Relaxed structures: SnSi5C6

Biaxial strain was applied to SnSi5C6 in the (0001) plane. Positive strain is tensile. Indices refer to the conventional cell of the ordered crystal (P3m1). The atoms and the rest of the lattice relaxed, so that the only stress is the imposed one.

SnSi5C6 (P3m1), +0.75% biaxial strain in the (0001) plane, relaxed in PBE (VASP):
{"group": "P3m1", "cell": {"a": 3.2, "c": 15.654}, "sites": [["C", "1a", 0, 0, 0.4494], ["C", "1a", 0, 0, 0.8083], ["C", "1b", "1/3", "2/3", 0.1285], ["C", "1b", "1/3", "2/3", 0.6075], ["C", "1c", "2/3", "1/3", 0.2889], ["C", "1c", "2/3", "1/3", 0.9671], ["Si", "1a", 0, 0, 0.3282], ["Si", "1b", "1/3", "2/3", 0.0069], ["Si", "1b", "1/3", "2/3", 0.4888], ["Si", "1c", "2/3", "1/3", 0.1677], ["Si", "1c", "2/3", "1/3", 0.8458], ["Sn", "1a", 0, 0, 0.6667]]}

SnSi5C6 (P3m1), +1.5% biaxial strain in the (0001) plane, relaxed in PBE (VASP):
{"group": "P3m1", "cell": {"a": 3.224, "c": 15.629}, "sites": [["C", "1a", 0, 0, 0.4496], ["C", "1a", 0, 0, 0.8083], ["C", "1b", "1/3", "2/3", 0.1286], ["C", "1b", "1/3", "2/3", 0.6079], ["C", "1c", "2/3", "1/3", 0.289], ["C", "1c", "2/3", "1/3", 0.9671], ["Si", "1a", 0, 0, 0.3282], ["Si", "1b", "1/3", "2/3", 0.0067], ["Si", "1b", "1/3", "2/3", 0.4888], ["Si", "1c", "2/3", "1/3", 0.1676], ["Si", "1c", "2/3", "1/3", 0.8456], ["Sn", "1a", 0, 0, 0.6664]]}

SnSi5C6 (P3m1), +2.25% biaxial strain in the (0001) plane, relaxed in PBE (VASP):
{"group": "P3m1", "cell": {"a": 3.248, "c": 15.605}, "sites": [["C", "1a", 0, 0, 0.4498], ["C", "1a", 0, 0, 0.8082], ["C", "1b", "1/3", "2/3", 0.1287], ["C", "1b", "1/3", "2/3", 0.6083], ["C", "1c", "2/3", "1/3", 0.2892], ["C", "1c", "2/3", "1/3", 0.9671], ["Si", "1a", 0, 0, 0.3281], ["Si", "1b", "1/3", "2/3", 0.0066], ["Si", "1b", "1/3", "2/3", 0.4889], ["Si", "1c", "2/3", "1/3", 0.1675], ["Si", "1c", "2/3", "1/3", 0.8454], ["Sn", "1a", 0, 0, 0.666]]}

SnSi5C6 (P3m1), +2.25% biaxial strain in the (0001) plane, other dimensions held, relaxed in PBE (VASP):
{"group": "P3m1", "cell": {"a": 3.248, "c": 15.679}, "sites": [["C", "1a", 0, 0, 0.4497], ["C", "1a", 0, 0, 0.8082], ["C", "1b", "1/3", "2/3", 0.1286], ["C", "1b", "1/3", "2/3", 0.6081], ["C", "1c", "2/3", "1/3", 0.2891], ["C", "1c", "2/3", "1/3", 0.9671], ["Si", "1a", 0, 0, 0.3282], ["Si", "1b", "1/3", "2/3", 0.0067], ["Si", "1b", "1/3", "2/3", 0.489], ["Si", "1c", "2/3", "1/3", 0.1676], ["Si", "1c", "2/3", "1/3", 0.8455], ["Sn", "1a", 0, 0, 0.666]]}
